Relaxed structures from a DFT study of interstitial Mg in Sc2O3 (Ia-3)

They can include metastable forms and reference structures, such as a clean host or a free molecule. Learned potentials proposed many of the starting structures, and made any amorphous part.

A periodic cell (MgO96Sc64, charge +1, atomic moments summing to 0.7 μB), relaxed in r2SCAN:
161
Lattice="-9.8336 -9.8336 0 -9.8336 0 -9.8336 0 -9.8336 -9.8336" pbc="T T T"
O -11.309 -11.181 -18.651
Mg -18.504 -18.504 -18.503
O -13.807 -13.358 -18.386
O -16.032 -15.675 -18.318
Sc -12.642 -14.749 -17.217
Sc -11.943 -9.835 -17.204
Sc -14.75 -12.299 -16.871
Sc -9.964 -7.257 -16.739
O -8.55 -8.853 -16.327
O -16.048 -13.832 -16.155
O -13.462 -10.775 -16.142
O -15.675 -18.319 -16.031
O -13.833 -16.156 -16.047
O -10.763 -11.22 -16.032
O -18.319 -16.032 -15.675
O -13.36 -13.466 -15.694
O -11.24 -8.521 -15.678
Sc -12.299 -11.945 -14.754
Sc -9.844 -9.843 -14.765
Sc -7.367 -7.72 -14.768
Sc -12.299 -16.872 -14.749
Sc -14.75 -14.75 -14.749
Sc -17.218 -12.642 -14.749
O -13.358 -18.387 -13.806
O -16.156 -16.047 -13.832
O -11.235 -13.461 -13.811
O -8.45 -11.124 -13.844
O -13.363 -8.554 -13.813
O -10.775 -16.143 -13.461
O -15.695 -13.36 -13.465
O -13.812 -11.236 -13.461
O -8.893 -8.44 -13.519
O -10.779 -6.314 -13.465
O -13.466 -15.695 -13.36
O -18.387 -13.808 -13.357
O -8.554 -13.815 -13.362
O -11.121 -10.76 -13.373
O -6.212 -8.896 -13.363
Sc -9.842 -12.294 -12.652
Sc -14.749 -17.218 -12.641
Sc -11.945 -14.754 -12.298
Sc -16.872 -14.75 -12.299
Sc -2.816 -9.892 -12.272
Sc -12.652 -9.843 -12.293
Sc -7.734 -9.842 -12.306
Sc -11.94 -4.935 -12.288
Sc -9.841 -7.387 -11.955
Sc -9.836 -17.204 -11.942
Sc -14.754 -12.299 -11.944
Sc -4.935 -12.289 -11.939
O -11.181 -18.652 -11.307
O -8.521 -15.679 -11.239
O -13.461 -13.812 -11.235
O -18.652 -11.308 -11.181
O -16.032 -10.762 -11.22
O -6.234 -10.774 -11.232
O -11.136 -8.907 -11.236
O -8.548 -5.875 -11.238
O -10.759 -13.373 -11.12
O -8.907 -11.238 -11.135
O -13.844 -8.451 -11.123
O -3.994 -8.446 -11.112
O -5.86 -6.31 -11.134
O -10.747 -3.596 -11.134
O -11.22 -16.032 -10.762
O -16.143 -13.462 -10.774
O -6.314 -13.465 -10.778
O -13.373 -11.121 -10.759
O -8.45 -8.558 -10.795
O -11.232 -6.234 -10.774
O -3.597 -11.135 -10.746
Sc -7.258 -16.74 -9.963
Sc -12.273 -2.816 -9.891
Sc -9.843 -14.765 -9.843
Sc -12.294 -12.653 -9.841
Sc -7.387 -11.955 -9.839
Sc -17.205 -11.943 -9.835
Sc -14.765 -9.844 -9.842
Sc -9.845 -9.845 -9.844
Sc -4.936 -9.839 -9.831
Sc -12.307 -7.734 -9.841
Sc -2.467 -7.723 -9.841
Sc -7.379 -7.037 -9.846
Sc -9.832 -4.936 -9.838
Sc -4.927 -4.927 -9.849
O -8.44 -13.519 -8.892
O -11.238 -11.136 -8.906
O -6.326 -8.552 -8.889
O -16.327 -8.549 -8.852
O -13.364 -6.212 -8.896
O -3.526 -6.212 -8.905
O -8.444 -3.612 -8.887
O -13.815 -13.363 -8.553
O -10.796 -8.45 -8.557
O -0.86 -8.5 -8.565
O -8.891 -6.326 -8.552
O -8.853 -16.327 -8.549
O -15.679 -11.24 -8.52
O -5.875 -11.239 -8.547
O -6.208 -5.859 -8.451
O -8.566 -0.86 -8.5
O -11.124 -13.844 -8.45
O -8.558 -10.796 -8.45
O -13.52 -8.893 -8.438
O -3.613 -8.887 -8.442
O -11.113 -3.994 -8.445
Sc -9.842 -12.307 -7.733
Sc -14.769 -7.367 -7.719
Sc -4.928 -7.384 -7.731
Sc -9.842 -2.467 -7.722
Sc -7.72 -14.769 -7.366
Sc -11.956 -9.84 -7.386
Sc -7.037 -9.846 -7.378
Sc -7.732 -4.928 -7.384
Sc -2.842 -4.914 -7.391
Sc -16.74 -9.963 -7.257
Sc -9.846 -7.379 -7.036
Sc -4.891 -2.498 -7.011
O -13.466 -10.779 -6.314
O -8.553 -8.89 -6.324
O -11.134 -5.86 -6.31
O -1.342 -5.789 -6.266
O -6.212 -3.994 -6.315
O -8.897 -13.364 -6.211
O -10.774 -11.232 -6.233
O -5.859 -8.451 -6.206
O -3.995 -6.317 -6.211
O -8.906 -3.526 -6.211
O -6.31 -11.134 -5.86
O -11.239 -8.548 -5.874
O -8.452 -6.208 -5.859
O -3.53 -3.638 -5.862
O -6.267 -1.342 -5.789
Sc -12.289 -11.94 -4.934
Sc -9.839 -9.832 -4.935
Sc -4.927 -9.849 -4.926
Sc -7.384 -7.731 -4.926
Sc -2.499 -7.012 -4.89
Sc -9.849 -4.927 -4.926
Sc -4.925 -4.925 -4.924
Sc -0.005 -4.875 -4.878
Sc -7.392 -2.842 -4.913
Sc -4.879 -0.005 -4.874
O -8.446 -11.113 -3.994
O -6.317 -6.212 -3.993
O -1.419 -3.625 -3.975
O -11.135 -10.747 -3.596
O -8.887 -8.444 -3.612
O -5.863 -3.529 -3.638
O -3.975 -1.42 -3.624
O -6.212 -8.905 -3.525
O -3.638 -5.863 -3.529
Sc -9.892 -12.273 -2.816
Sc -4.914 -7.392 -2.841
Sc -7.723 -9.842 -2.467
Sc -7.012 -4.891 -2.498
O -3.625 -3.975 -1.419
O -5.789 -6.266 -1.341
O -8.5 -8.566 -0.859
Sc -0.324 -0.324 -0.323
Sc -4.875 -4.878 -0.004

A periodic cell (MgO48Sc32, charge -2, atomic moments summing to 1.4 μB), relaxed in r2SCAN:
81
Lattice="0 0 -9.8336 0 9.8336 0 9.8336 0 0" pbc="T T T"
Sc 9.821 0.053 -9.794
Sc 4.924 9.784 -9.815
O 3.46 1.259 -8.892
O 1.423 6.211 -8.893
O 8.465 8.525 -8.901
O 6.434 3.618 -8.776
O 1.006 3.517 -8.562
O 5.886 6.334 -8.579
O 8.828 1.482 -8.493
O 3.647 3.992 -8.504
O 3.939 8.409 -8.539
O 8.582 5.885 -8.436
O 1.28 8.887 -8.423
O 6.191 1.032 -8.345
Sc 4.725 2.459 -7.723
Sc 0.031 7.376 -7.724
Mg 7.373 2.451 -7.387
Sc 2.141 4.934 -7.412
Sc 7.041 5.083 -7.38
Sc 7.704 9.653 -7.396
Sc 2.77 9.801 -7.363
Sc 0.187 2.441 -7.052
Sc 4.881 7.359 -7.052
O 8.553 3.87 -6.43
O 3.631 5.849 -6.352
O 1.265 0.909 -6.271
O 5.916 3.42 -6.282
O 6.164 8.851 -6.34
O 3.905 1.385 -6.214
O 0.972 6.325 -6.236
O 8.859 8.401 -6.197
O 8.311 1.284 -5.999
O 1.451 3.642 -5.884
O 6.28 6.209 -5.876
O 3.489 8.523 -5.882
Sc 4.924 4.847 -4.982
Sc 9.819 4.951 -4.961
Sc 2.451 7.029 -4.909
Sc 7.346 7.695 -4.879
Sc 4.855 9.817 -4.894
Sc 9.705 0.079 -4.829
Sc 2.469 2.094 -4.85
Sc 7.526 2.691 -4.592
O 6.168 1.28 -4.11
O 3.553 3.62 -4.001
O 8.443 6.202 -4.041
O 1.365 8.543 -3.97
O 6.241 4.117 -3.676
O 3.989 6.307 -3.672
O 0.976 1.385 -3.615
O 9.097 3.662 -3.621
O 1.296 5.86 -3.565
O 5.831 8.449 -3.641
O 3.594 0.895 -3.526
O 8.51 8.82 -3.507
Sc 5.066 2.548 -2.78
Sc 9.815 7.35 -2.824
Sc 7.046 0.133 -2.553
Sc 2.813 4.912 -2.488
Sc 2.099 9.822 -2.455
Sc 7.698 4.768 -2.388
Sc 9.679 2.356 -2.161
Sc 4.929 7.384 -2.118
O 1.316 4.005 -1.416
O 6.234 5.915 -1.435
O 3.615 8.874 -1.376
O 8.504 0.785 -1.266
O 5.647 1.24 -1.321
O 3.935 3.517 -1.326
O 8.914 6.286 -1.301
O 0.921 8.428 -1.271
O 3.545 6.193 -0.972
O 1.357 1.282 -0.942
O 6.301 8.533 -0.902
O 8.577 3.622 -0.83
Sc 7.219 2.211 -0.35
Sc 2.442 2.807 -0.092
Sc 5.039 4.823 -0.113
Sc 7.399 7.04 -0.064
Sc 0.056 4.919 -0.048
Sc 2.459 7.706 -0.032

A periodic cell (MgO48Sc32, charge -2, atomic moments summing to 1.3 μB), relaxed in r2SCAN:
81
Lattice="0 0 -9.8336 0 9.8336 0 9.8336 0 0" pbc="T T T"
Sc 4.894 4.877 -9.794
Sc 2.563 7.655 -9.83
O 1.238 6.257 -9.099
O 3.579 1.239 -8.982
O 8.463 8.512 -8.95
O 6.344 3.551 -8.94
O 6.301 0.818 -8.557
O 8.964 1.363 -8.588
O 0.947 3.543 -8.612
O 5.877 6.262 -8.573
O 4.06 8.484 -8.578
O 8.54 5.812 -8.487
O 1.33 8.889 -8.46
O 3.675 3.844 -8.305
Mg 5.109 2.252 -7.971
Sc 9.805 7.375 -7.787
Sc 2.068 5.115 -7.638
Sc 2.849 0.028 -7.434
Sc 7.057 4.842 -7.439
Sc 7.731 9.773 -7.41
Sc 0.063 2.417 -7.098
Sc 4.887 7.307 -7.103
O 8.632 3.905 -6.383
O 1.288 0.889 -6.293
O 3.972 1.522 -6.272
O 0.999 6.301 -6.307
O 8.881 8.372 -6.256
O 6.19 8.88 -6.345
O 5.888 3.494 -6.246
Sc 3.818 3.655 -6.154
O 3.707 5.747 -6.24
O 1.636 3.604 -6.008
O 6.413 6.203 -6.008
O 8.461 1.235 -5.914
O 3.518 8.54 -5.924
Sc 4.924 0.008 -4.994
Sc 7.421 2.753 -4.973
Sc 0.127 4.817 -4.954
Sc 2.488 6.997 -4.958
Sc 9.794 9.713 -4.975
Sc 7.303 7.638 -4.848
Sc 2.269 1.976 -4.728
Sc 5.292 5.219 -4.612
O 6.321 1.264 -4.055
O 3.664 3.617 -4.07
O 8.616 6.158 -4.121
O 1.409 8.475 -4.027
O 8.925 3.482 -3.716
O 5.782 8.54 -3.666
O 0.8 1.169 -3.585
O 1.337 5.81 -3.578
O 3.903 6.352 -3.615
O 3.597 0.91 -3.538
O 6.296 3.831 -3.487
O 8.536 8.811 -3.543
Sc 0.04 7.314 -2.865
Sc 4.949 2.413 -2.839
Sc 7.715 4.998 -2.589
Sc 2.808 4.827 -2.518
Sc 7.043 9.807 -2.513
Sc 2.122 9.716 -2.441
Sc 0.051 2.472 -2.173
Sc 5.049 7.247 -2.177
O 8.575 0.891 -1.435
O 5.893 1.353 -1.358
O 1.307 3.976 -1.383
O 8.875 6.304 -1.364
O 3.663 8.832 -1.429
O 3.975 3.45 -1.301
O 6.23 5.73 -1.299
O 0.96 8.387 -1.321
O 1.429 1.259 -0.966
O 8.449 3.584 -1.021
O 3.549 6.123 -0.988
O 6.372 8.487 -1.012
Sc 7.423 2.07 -0.072
Sc 9.779 4.868 -0.097
Sc 0.031 9.79 -0.058
Sc 4.952 9.779 -0.08
Sc 2.489 2.753 -0.01
Sc 7.375 6.967 -0.032

A periodic cell (MgO48Sc32, charge -4), relaxed in r2SCAN:
81
Lattice="0 0 -9.8336 0 9.8336 0 9.8336 0 0" pbc="T T T"
Sc 9.816 0.063 -9.819
Sc 5.027 4.864 -9.725
Sc 4.914 9.757 -9.744
O 8.415 8.565 -8.899
O 3.522 1.271 -8.844
O 6.382 3.629 -8.785
O 1.449 6.225 -8.766
O 8.904 1.418 -8.534
O 1.028 3.523 -8.543
O 5.929 6.313 -8.53
O 3.983 8.405 -8.475
O 1.261 8.903 -8.459
O 6.215 0.956 -8.441
O 3.688 3.941 -8.395
O 8.595 5.895 -8.433
Sc 4.941 2.399 -7.712
Sc 0.02 7.382 -7.691
Sc 7.731 0.026 -7.409
Sc 2.109 4.917 -7.35
Sc 7.126 4.926 -7.385
Sc 2.796 9.778 -7.384
Sc 0.044 2.437 -7.069
Sc 4.932 7.373 -7.034
O 1.294 0.915 -6.315
O 8.588 3.942 -6.333
O 3.632 5.876 -6.343
O 6.216 8.884 -6.323
O 3.99 1.354 -6.202
O 5.923 3.436 -6.246
O 0.915 6.291 -6.202
O 8.861 8.441 -6.216
O 8.44 1.29 -5.884
O 6.334 6.172 -5.891
O 1.431 3.597 -5.846
O 3.547 8.522 -5.833
Sc 4.877 4.802 -5.14
Sc 2.491 2.084 -4.882
Sc 7.425 2.798 -4.93
Sc 9.83 4.923 -4.946
Sc 7.409 7.676 -4.885
Sc 4.917 9.786 -4.92
Sc 9.793 9.818 -4.895
Sc 2.556 7.041 -4.754
O 1.248 8.494 -4.14
O 6.355 1.265 -3.977
O 3.696 3.492 -4.047
O 8.473 6.173 -4.005
O 6.276 4.073 -3.724
O 1.302 5.741 -3.664
O 0.963 1.349 -3.629
O 8.927 3.46 -3.618
O 4.161 6.085 -3.594
O 5.853 8.423 -3.641
O 3.644 0.834 -3.537
O 8.5 8.895 -3.533
Sc 5.011 2.313 -2.806
Sc 0.121 7.231 -2.732
Mg 5.056 4.82 -2.488
Sc 2.12 9.653 -2.546
Sc 7.036 9.766 -2.437
Sc 7.775 4.739 -2.34
Sc 2.499 5.272 -2.168
Sc 0.055 2.402 -2.081
Sc 4.725 7.569 -2.13
O 6.2 5.918 -1.46
O 8.502 0.957 -1.41
O 1.323 3.859 -1.397
O 5.739 1.207 -1.289
O 3.956 3.643 -1.331
O 8.79 6.294 -1.285
O 0.755 8.577 -1.329
O 3.555 9.059 -1.212
O 1.407 1.281 -0.898
O 6.281 8.521 -0.921
O 8.646 3.608 -0.845
O 3.716 6.267 -0.8
Sc 7.255 2.232 -0.203
Sc 2.29 7.647 -0.18
Sc 0.156 5.044 -0.096
Sc 2.494 2.782 -0.019
Sc 7.377 7.037 -0.028

A periodic cell (MgO48Sc32, charge +2), relaxed in HSE06:
81
Lattice="0 0 -9.8336 0 9.8336 0 9.8336 0 0" pbc="T T T"
O 3.362 1.299 -8.853
O 6.305 3.616 -8.901
O 1.384 6.197 -8.89
O 8.395 8.483 -8.903
Mg 1.225 1.224 -8.615
O 8.998 1.311 -8.57
O 6.197 0.949 -8.456
O 0.988 3.36 -8.541
O 3.635 3.99 -8.5
O 5.861 6.291 -8.548
O 3.976 8.427 -8.526
O 1.27 8.997 -8.528
O 8.553 5.816 -8.449
Sc 4.907 2.463 -7.723
Sc 9.824 7.352 -7.731
Sc 2.115 4.905 -7.377
Sc 6.998 4.916 -7.381
Sc 7.727 9.82 -7.378
Sc 2.944 9.702 -7.258
Sc 4.951 7.334 -7.015
Sc 9.702 2.582 -6.896
O 1.299 0.988 -6.478
O 8.486 4.03 -6.256
O 3.62 5.828 -6.322
O 6.219 8.888 -6.312
O 3.99 1.339 -6.205
O 5.829 3.517 -6.219
O 0.939 6.306 -6.223
O 8.907 8.458 -6.226
O 8.429 1.312 -5.863
O 6.303 6.202 -5.863
O 1.34 3.634 -5.849
O 3.583 8.487 -5.81
Sc 2.463 2.116 -4.933
Sc 7.335 2.822 -4.889
Sc 4.915 4.914 -4.926
Sc 9.822 4.941 -4.895
Sc 2.459 6.998 -4.923
Sc 7.375 7.725 -4.928
Sc 4.945 9.822 -4.899
Sc 9.82 9.826 -4.927
O 6.291 1.291 -3.979
O 3.518 3.62 -4.01
O 8.436 6.209 -3.978
O 1.391 8.552 -4.023
O 0.95 1.384 -3.642
O 8.889 3.527 -3.621
O 3.976 6.301 -3.637
O 5.863 8.436 -3.63
O 3.618 0.939 -3.534
O 6.203 3.977 -3.537
O 1.293 5.86 -3.55
O 8.546 8.902 -3.54
Sc 9.829 7.346 -2.865
Sc 4.919 2.458 -2.842
Sc 2.822 4.95 -2.504
Sc 7.727 4.911 -2.464
Sc 2.109 9.825 -2.488
Sc 6.976 9.829 -2.492
Sc 9.821 2.462 -2.112
Sc 4.912 7.375 -2.115
O 8.484 0.937 -1.443
O 4.031 3.582 -1.353
O 1.313 3.976 -1.411
O 6.21 5.862 -1.404
O 0.938 8.395 -1.357
O 3.613 8.906 -1.382
O 5.816 1.39 -1.286
O 8.903 6.298 -1.294
O 3.529 6.218 -0.952
O 8.458 3.612 -0.933
O 6.299 8.545 -0.937
O 1.312 1.268 -0.843
Sc 9.591 9.59 -0.249
Sc 2.581 2.944 -0.138
Sc 7.353 2.109 -0.014
Sc 4.943 4.945 -0.018
Sc 9.826 4.911 -0.02
Sc 7.348 6.973 -0.01
Sc 2.462 7.726 -0.019
Sc 4.911 9.818 -0.013

A periodic cell (MgO48Sc32), relaxed in HSE06:
81
Lattice="0 0 -9.8336 0 9.8336 0 9.8336 0 0" pbc="T T T"
Sc 0.006 4.878 -9.829
Sc 2.463 7.734 -9.832
O 6.318 3.634 -8.893
O 1.412 6.178 -8.869
O 3.341 1.303 -8.832
O 8.376 8.495 -8.802
Mg 1.146 1.145 -8.695
O 8.952 1.352 -8.557
O 1.008 3.34 -8.536
O 3.654 4.008 -8.486
O 8.579 5.832 -8.457
O 5.86 6.312 -8.538
O 3.975 8.445 -8.499
O 1.282 8.951 -8.487
O 6.178 0.97 -8.429
Sc 4.914 2.481 -7.71
Sc 9.832 7.366 -7.725
Sc 7.734 0.008 -7.377
Sc 2.129 4.913 -7.358
Sc 7.018 4.959 -7.407
Sc 2.938 9.72 -7.243
Sc 4.958 7.344 -7.017
Sc 9.72 2.597 -6.901
O 1.304 1.008 -6.5
O 8.502 4.056 -6.253
O 3.621 5.839 -6.304
O 6.223 8.903 -6.298
O 4.008 1.354 -6.187
O 5.839 3.536 -6.218
O 0.947 6.317 -6.205
O 8.923 8.463 -6.238
O 8.447 1.339 -5.865
O 6.306 6.212 -5.863
O 1.355 3.653 -5.832
O 3.586 8.502 -5.783
Sc 0.011 0.006 -4.961
Sc 4.979 -0.001 -4.856
Sc 2.481 2.128 -4.926
Sc 7.344 2.822 -4.882
Sc 4.925 4.925 -4.915
Sc 0 4.984 -4.86
Sc 2.433 7.018 -4.88
Sc 7.386 7.749 -4.938
O 6.311 1.3 -3.979
O 3.537 3.621 -4
O 8.415 6.237 -3.962
O 1.383 8.579 -4.008
O 0.971 1.412 -3.661
O 8.533 8.991 -3.698
O 8.904 3.541 -3.618
O 3.976 6.305 -3.627
O 5.878 8.415 -3.602
O 3.636 0.947 -3.522
O 6.212 3.976 -3.534
O 1.301 5.859 -3.528
Sc 4.96 2.432 -2.821
Sc 9.678 7.475 -2.757
Sc 2.116 -0.001 -2.474
Sc 7.75 4.9 -2.454
Sc 2.822 4.956 -2.495
Sc 7.083 9.677 -2.363
Sc 0.008 2.463 -2.105
Sc 4.902 7.386 -2.091
O 8.495 1.038 -1.463
O 1.34 3.974 -1.392
O 6.239 5.878 -1.425
O 3.602 8.923 -1.377
O 5.832 1.381 -1.259
O 4.057 3.585 -1.336
O 8.992 6.141 -1.308
O 1.038 8.376 -1.346
O 1.353 1.281 -0.888
O 8.464 3.601 -0.916
O 3.542 6.221 -0.936
O 6.142 8.531 -0.847
Sc 9.481 9.479 -0.359
Sc 7.477 7.082 -0.162
Sc 2.597 2.937 -0.118
Sc 4.878 0.008 0
Sc 7.366 2.116 -0.007
Sc 4.986 4.979 -0.006

A periodic cell (MgO48Sc32, charge -1, net moment 1 μB), relaxed in HSE06:
81
Lattice="0 0 -9.8336 0 9.8336 0 9.8336 0 0" pbc="T T T"
Sc 4.875 0.009 -9.832
Sc 0.004 4.872 -9.827
Sc 4.986 4.976 -9.831
Sc 2.458 7.735 -9.83
O 6.325 3.636 -8.896
O 1.411 6.18 -8.881
O 3.336 1.298 -8.835
O 8.372 8.488 -8.806
Mg 1.143 1.14 -8.696
O 8.955 1.333 -8.57
O 1.007 3.339 -8.54
O 3.661 4.016 -8.471
O 8.578 5.827 -8.462
O 5.867 6.318 -8.541
O 3.971 8.437 -8.5
O 1.271 8.949 -8.499
O 6.182 0.956 -8.431
Sc 4.909 2.47 -7.715
Sc 0.003 7.362 -7.73
Sc 7.737 0.009 -7.383
Sc 2.126 4.909 -7.365
Sc 7.014 4.951 -7.401
Sc 2.939 9.726 -7.23
Sc 4.954 7.348 -7.014
Sc 9.723 2.609 -6.901
O 1.299 1.002 -6.509
O 3.628 5.845 -6.302
O 6.224 8.908 -6.293
O 4.018 1.371 -6.179
O 5.845 3.54 -6.214
O 8.503 4.071 -6.243
O 0.945 6.331 -6.201
O 8.921 8.459 -6.239
O 8.438 1.34 -5.87
O 6.309 6.216 -5.857
O 1.371 3.666 -5.826
O 3.591 8.504 -5.77
Sc 0.011 0.01 -4.965
Sc 4.976 0.009 -4.854
Sc 2.47 2.123 -4.934
Sc 7.347 2.825 -4.887
Sc 4.922 4.922 -4.917
Sc 0.01 4.986 -4.862
Sc 2.441 7.013 -4.885
Sc 7.382 7.756 -4.939
O 6.318 1.299 -3.973
O 3.538 3.627 -3.994
O 8.418 6.241 -3.964
O 1.376 8.576 -4.015
O 0.956 1.411 -3.658
O 8.529 8.997 -3.7
O 8.909 3.546 -3.617
O 3.982 6.306 -3.623
O 5.875 8.418 -3.598
O 3.638 0.943 -3.509
O 6.217 3.981 -3.533
O 1.3 5.867 -3.52
Sc 4.954 2.439 -2.827
Sc 9.679 7.478 -2.762
Sc 2.11 0.003 -2.48
Sc 7.756 4.899 -2.458
Sc 2.825 4.951 -2.492
Sc 7.078 9.678 -2.361
Sc 0.01 2.456 -2.104
Sc 4.9 7.381 -2.084
O 8.491 1.034 -1.468
O 1.34 3.97 -1.4
O 6.24 5.874 -1.423
O 3.601 8.918 -1.381
O 5.826 1.376 -1.261
O 4.07 3.588 -1.334
O 8.997 6.139 -1.31
O 1.035 8.372 -1.349
O 1.343 1.272 -0.885
O 8.459 3.6 -0.922
O 3.546 6.221 -0.932
O 6.139 8.528 -0.842
Sc 9.477 9.477 -0.363
Sc 7.479 7.076 -0.162
Sc 2.606 2.937 -0.114
Sc 7.366 2.111 -0.001

A periodic cell (MgO48Sc32, charge -2), relaxed in HSE06:
81
Lattice="0 0 -9.8336 0 9.8336 0 9.8336 0 0" pbc="T T T"
Sc 7.422 2.15 -9.758
Sc 9.816 4.814 -9.773
Sc 4.962 5 -9.831
Sc 2.461 7.729 -9.832
O 6.228 3.634 -8.952
O 1.417 6.166 -8.861
O 3.336 1.276 -8.797
O 8.384 8.486 -8.798
Mg 1.168 1.19 -8.63
O 8.986 1.246 -8.575
O 1.039 3.313 -8.553
O 3.642 3.992 -8.505
O 5.886 6.308 -8.535
O 3.978 8.429 -8.511
O 1.293 8.945 -8.478
O 6.18 0.976 -8.415
O 8.598 5.87 -8.447
Sc 4.9 2.481 -7.726
Sc 0.009 7.364 -7.72
Sc 7.072 4.87 -7.458
Sc 2.137 4.882 -7.378
Sc 7.735 9.831 -7.382
Sc 2.948 9.695 -7.246
Sc 9.582 2.682 -6.988
Sc 4.98 7.315 -7.026
O 1.312 0.986 -6.492
O 3.626 5.819 -6.314
O 6.235 8.88 -6.309
O 4.015 1.346 -6.209
O 5.837 3.515 -6.229
O 0.956 6.323 -6.196
O 8.933 8.468 -6.233
O 8.47 4.139 -6.124
O 8.421 1.36 -5.881
O 1.326 3.659 -5.857
O 6.309 6.2 -5.848
O 3.607 8.479 -5.793
Sc 0.025 0.023 -4.964
Sc 2.456 2.117 -4.967
Sc 4.992 0.001 -4.874
Sc 4.935 4.909 -4.917
Sc 2.431 7.032 -4.875
Sc 7.393 7.738 -4.936
Sc 7.324 2.83 -4.847
Sc 0.013 4.979 -4.84
O 6.295 1.297 -3.969
O 3.507 3.607 -4.017
O 1.386 8.596 -4.018
O 8.425 6.253 -3.938
O 0.968 1.433 -3.653
O 8.535 9.01 -3.701
O 3.621 0.883 -3.632
O 8.902 3.544 -3.592
O 3.986 6.303 -3.635
O 5.889 8.412 -3.606
O 6.2 3.986 -3.528
O 1.311 5.88 -3.514
Sc 4.865 2.372 -2.765
Sc 9.684 7.497 -2.738
Sc 2.829 4.963 -2.494
Sc 2.155 0.089 -2.412
Sc 7.745 4.906 -2.443
Sc 7.09 9.692 -2.346
Sc 9.829 2.46 -2.099
Sc 4.908 7.396 -2.09
O 8.494 1.042 -1.455
O 4.114 3.702 -1.37
O 1.352 3.942 -1.415
O 6.243 5.903 -1.426
O 3.606 8.897 -1.389
O 5.88 1.395 -1.25
O 9.005 6.133 -1.29
O 1.045 8.392 -1.334
O 8.458 3.605 -0.939
O 3.528 6.248 -0.945
O 1.254 1.244 -0.827
O 6.137 8.548 -0.847
Sc 9.505 9.516 -0.33
Sc 2.657 2.845 -0.241
Sc 7.488 7.096 -0.169
Sc 4.842 0.075 -0.053

A periodic cell (MgO48Sc32, charge -3, net moment 1 μB), relaxed in HSE06:
81
Lattice="0 0 -9.8336 0 9.8336 0 9.8336 0 0" pbc="T T T"
Sc 4.887 0.035 -9.824
Sc 7.503 2.221 -9.656
Sc 9.715 4.779 -9.697
O 6.145 3.606 -9.002
O 3.356 1.308 -8.853
O 1.423 6.173 -8.849
O 8.38 8.507 -8.798
Mg 1.231 1.166 -8.619
O 9.056 1.209 -8.582
O 1.077 3.313 -8.561
O 5.872 6.285 -8.551
O 1.276 8.98 -8.589
O 3.621 4.022 -8.496
O 3.965 8.408 -8.48
O 6.197 0.967 -8.405
O 8.586 5.946 -8.433
Sc 4.874 2.456 -7.736
Sc 0.079 7.42 -7.691
Sc 7.127 4.788 -7.533
Sc 2.116 4.898 -7.36
Sc 7.746 9.831 -7.377
Sc 2.868 9.564 -7.153
Sc 9.541 2.693 -7.05
Sc 5.013 7.306 -7.011
O 1.311 1.013 -6.511
O 3.613 5.836 -6.327
O 6.254 8.903 -6.293
O 3.991 1.319 -6.183
O 5.82 3.506 -6.245
O 0.888 6.232 -6.2
O 8.907 8.462 -6.228
O 8.459 4.141 -6.105
O 8.428 1.359 -5.899
O 1.332 3.646 -5.855
O 6.3 6.219 -5.817
O 3.729 8.462 -5.692
Sc 2.453 2.134 -4.973
Sc 2.382 7.073 -4.97
Sc 0.067 9.827 -5.026
Sc 5.004 0.014 -4.86
Sc 7.347 2.837 -4.886
Sc 4.93 4.936 -4.94
Sc 7.398 7.747 -4.927
Sc 0.012 4.954 -4.839
O 6.328 1.315 -3.967
O 3.518 3.626 -4.032
O 1.394 8.6 -3.968
O 8.421 6.25 -3.931
O 0.98 1.417 -3.673
O 8.553 9.015 -3.697
O 8.901 3.525 -3.601
O 3.988 6.308 -3.639
O 5.903 8.434 -3.578
O 3.64 0.951 -3.523
O 6.202 3.986 -3.543
O 1.303 5.89 -3.527
Sc 4.964 2.427 -2.809
Sc 9.661 7.485 -2.726
Sc 2.12 0.009 -2.473
Sc 2.804 4.972 -2.525
Sc 7.749 4.912 -2.447
Sc 7.101 9.701 -2.324
Sc 0.003 2.462 -2.116
Sc 4.901 7.394 -2.103
O 8.514 1.048 -1.432
O 4.036 3.612 -1.373
O 1.321 3.963 -1.413
O 6.225 5.894 -1.437
O 3.603 8.928 -1.372
O 5.78 1.363 -1.273
O 8.975 6.131 -1.278
O 1.042 8.383 -1.348
O 8.436 3.604 -1
O 3.518 6.236 -0.968
O 1.369 1.286 -0.89
O 6.135 8.533 -0.827
Sc 9.516 9.515 -0.314
Sc 2.585 2.947 -0.151
Sc 7.498 7.098 -0.148
Sc 4.953 4.998 -0.007
Sc 2.454 7.725 -0.002
